Relaxed structures: CaFeNiSi2

Films of CaFeNiSi2 with (100) faces were cut to different thicknesses. Each has the bulk's composition, and bare surfaces. The in-plane lattice was held at the bulk's, and all atoms relaxed.

The (100) surface of CaFeNiSi2 (I-4m2), 5.8 Å film, spin-polarized, relaxed in PBEsol:
15
Lattice="9.8692 0 0 0 3.8599 0 0 0 16.8604" pbc="T T F"
Ca 4.896 1.93 6.383
Si 8.613 1.93 6.406
Si 1.313 1.93 6.465
Ni 2.359 0 6.713
Fe 7.494 0 6.69
Ca 0.002 0 8.43
Si 3.724 0 8.43
Si 6.108 0 8.43
Fe 2.521 1.93 8.43
Ni 7.381 1.93 8.43
Ni 2.359 0 10.148
Fe 7.494 0 10.17
Si 1.313 1.93 10.395
Ca 4.896 1.93 10.478
Si 8.613 1.93 10.455

The (100) surface of CaFeNiSi2 (I-4m2), 7.7 Å film, spin-polarized, relaxed in r2SCAN:
20
Lattice="9.9251 0 0 0 3.8837 0 0 0 18.7906" pbc="T T F"
Si 8.727 1.942 6.296
Si 1.364 1.942 6.354
Ca 4.811 1.942 6.385
Fe 7.526 0 6.583
Ni 2.386 0 6.735
Ca 0.003 0 8.321
Ni 7.457 1.942 8.326
Si 6.167 0 8.411
Si 3.731 0 8.515
Fe 2.491 1.942 8.451
Fe 7.454 0 10.339
Si 8.694 1.942 10.276
Si 1.204 1.942 10.38
Ni 2.494 0 10.465
Ca 4.966 1.942 10.469
Ni 7.349 1.942 12.056
Fe 2.564 1.942 12.208
Si 6.326 0 12.436
Ca 9.773 0 12.405
Si 3.765 0 12.495

The (100) surface of CaFeNiSi2 (I-4m2), 7.7 Å film, spin-polarized, relaxed in PBEsol:
20
Lattice="9.8692 0 0 0 3.8599 0 0 0 18.7906" pbc="T T F"
Si 8.595 1.93 6.346
Si 1.36 1.93 6.445
Ca 4.87 1.93 6.438
Ni 2.397 0 6.727
Fe 7.456 0 6.697
Ca 0.013 0 8.296
Ni 7.376 1.93 8.383
Si 3.685 0 8.516
Si 6.143 0 8.518
Fe 2.517 1.93 8.451
Fe 7.451 0 10.339
Si 1.208 1.93 10.273
Si 8.62 1.93 10.275
Ni 2.441 0 10.408
Ca 4.947 1.93 10.495
Fe 2.522 1.93 12.094
Ni 7.332 1.93 12.064
Si 6.294 0 12.345
Si 3.661 0 12.444
Ca 9.804 0 12.352

The (100) surface of CaFeNiSi2 (I-4m2), 9.7 Å film, spin-polarized, relaxed in r2SCAN (doubtful):
25
Lattice="9.9251 0 0 0 3.8837 0 0 0 20.7207" pbc="T T F"
Si 1.313 1.942 6.336
Si 8.719 1.942 6.292
Ca 4.849 1.942 6.354
Fe 7.527 0 6.602
Ni 2.366 0 6.701
Ca 9.92 0 8.344
Si 3.762 0 8.434
Si 6.203 0 8.442
Fe 2.476 1.942 8.402
Ni 7.466 1.942 8.352
Ni 2.486 0 10.36
Fe 7.445 0 10.36
Si 1.238 1.942 10.36
Ca 4.987 1.942 10.36
Si 8.631 1.942 10.36
Si 3.762 0 12.287
Si 6.203 0 12.279
Fe 2.476 1.942 12.319
Ca 9.92 0 12.376
Ni 7.466 1.942 12.368
Ni 2.366 0 14.02
Fe 7.527 0 14.119
Si 1.313 1.942 14.385
Ca 4.849 1.942 14.367
Si 8.719 1.942 14.429

The (100) surface of CaFeNiSi2 (I-4m2), 9.7 Å film, spin-polarized, relaxed in PBEsol:
25
Lattice="9.8692 0 0 0 3.8599 0 0 0 20.7207" pbc="T T F"
Si 1.31 1.93 6.441
Ca 4.874 1.93 6.417
Si 8.623 1.93 6.357
Ni 2.361 0 6.703
Fe 7.477 0 6.67
Ca 0.003 0 8.371
Fe 2.492 1.93 8.434
Ni 7.404 1.93 8.399
Si 3.687 0 8.455
Si 6.169 0 8.49
Ni 2.469 0 10.36
Fe 7.423 0 10.36
Si 1.288 1.93 10.36
Ca 4.945 1.93 10.36
Si 8.571 1.93 10.36
Si 6.169 0 12.23
Si 3.687 0 12.266
Fe 2.492 1.93 12.287
Ni 7.404 1.93 12.322
Ca 0.003 0 12.35
Ni 2.361 0 14.018
Fe 7.477 0 14.05
Si 1.31 1.93 14.28
Ca 4.874 1.93 14.304
Si 8.623 1.93 14.364

The (100) surface of CaFeNiSi2 (I-4m2), 11.6 Å film, spin-polarized, relaxed in r2SCAN (doubtful):
30
Lattice="9.9251 0 0 0 3.8837 0 0 0 22.6509" pbc="T T F"
Si 1.357 1.942 6.325
Ca 4.845 1.942 6.312
Si 8.725 1.942 6.281
Fe 7.538 0 6.574
Ni 2.391 0 6.668
Ca 0.002 0 8.319
Ni 7.451 1.942 8.318
Si 3.759 0 8.412
Si 6.187 0 8.405
Fe 2.462 1.942 8.415
Ni 2.49 0 10.339
Fe 7.422 0 10.323
Si 8.614 1.942 10.313
Si 1.262 1.942 10.375
Ca 4.972 1.942 10.369
Ca 0.01 0 12.282
Si 3.652 0 12.338
Si 6.224 0 12.276
Fe 2.459 1.942 12.328
Ni 7.453 1.942 12.312
Fe 7.425 0 14.236
Si 1.224 1.942 14.246
Si 8.721 1.942 14.239
Ni 2.488 0 14.333
Ca 4.965 1.942 14.332
Ni 7.353 1.942 15.983
Fe 2.575 1.942 16.077
Si 6.319 0 16.326
Ca 9.808 0 16.338
Si 3.763 0 16.37

The (100) surface of CaFeNiSi2 (I-4m2), 11.6 Å film, spin-polarized, relaxed in PBEsol:
30
Lattice="9.8692 0 0 0 3.8599 0 0 0 22.6509" pbc="T T F"
Si 1.319 1.93 6.444
Ca 4.865 1.93 6.421
Si 8.622 1.93 6.357
Ni 2.363 0 6.712
Fe 7.476 0 6.67
Ca 0.003 0 8.363
Fe 2.501 1.93 8.435
Ni 7.389 1.93 8.389
Si 3.692 0 8.464
Si 6.157 0 8.483
Si 8.574 1.93 10.326
Ni 2.479 0 10.371
Fe 7.406 0 10.354
Si 1.297 1.93 10.353
Ca 4.939 1.93 10.403
Ca 0.004 0 12.248
Si 3.639 0 12.325
Si 6.232 0 12.298
Fe 2.472 1.93 12.297
Ni 7.414 1.93 12.28
Fe 7.435 0 14.216
Si 1.223 1.93 14.168
Si 8.627 1.93 14.187
Ni 2.455 0 14.262
Ca 4.938 1.93 14.288
Ni 7.298 1.93 15.939
Fe 2.542 1.93 15.981
Si 6.253 0 16.207
Ca 9.8 0 16.23
Si 3.688 0 16.294
